Monoclinic Mo3ZrS7Te from first principles

Mo3ZrS7Te was derived from Mo3VS7Te (Pm; itself made from MoS2 by substitution) by replacing V by Zr.

Method
VASP relaxed the cell in r2SCAN+D3(BJ), with PBE PAW potentials (S, Zr_sv, Mo_sv, Te), a 500 eV cutoff, Gaussian smearing of 0.1 eV. A copy was also relaxed with rev-vdW-DF2 (Quantum ESPRESSO) and optPBE-vdW (VASP).

Computing times, on virtual CPUs of a shared Intel Xeon server
Method | k-points | One run
r2SCAN+D3(BJ) (VASP) | 6×10×3 | not given
rev-vdW-DF2 (Quantum ESPRESSO) | 6×10×3 | 4.7 min on 16 CPUs
optPBE-vdW (VASP) | 6×10×3 | not given
One run is the wall time to compute the 12-atom cell from scratch, at fixed geometry with those k-points, plus any analysis of its bands, orbitals and charges, which differs between methods.

The formation energy's elemental references include the S8 molecule. optPBE-vdW is a nonlocal van der Waals functional whose exchange was fitted to molecular dimers. The density of states is a broadened average over interpolated bands, and can be 20% or more from the value at the Fermi level itself.

Structure
The crystal is monoclinic (Pm). Its primitive cell in extended XYZ format, in Å:
12
Lattice="5.7536 0 0.022 0 3.3038 0 0.0456 0 12.4711" pbc="T T T"
S 4.731 1.652 7.779
S 0.98 1.652 4.787
S 4.731 1.652 10.818
S 0.981 1.652 1.755
S 2.021 0 7.672
S 3.845 0 4.719
S 2 0 10.92
Zr 1.067 1.652 9.286
Mo 4.86 1.652 3.285
Mo 1.897 0 3.27
Mo 3.824 0 9.296
Te 3.859 0 1.373

Properties
Property | r2SCAN+D3(BJ) | rev-vdW-DF2 | optPBE-vdW
Formation energy (eV/atom) | −1.030 | −0.989 | −0.979
Volume per atom (Å³) | 19.76 | 19.68 | 20.72
Density of states within 0.4 eV of E_F (states/eV per atom) | 0.31 | 0.37 | 0.37

It has no band gap in r2SCAN+D3(BJ), and the states at the Fermi level are mainly Mo d and S p.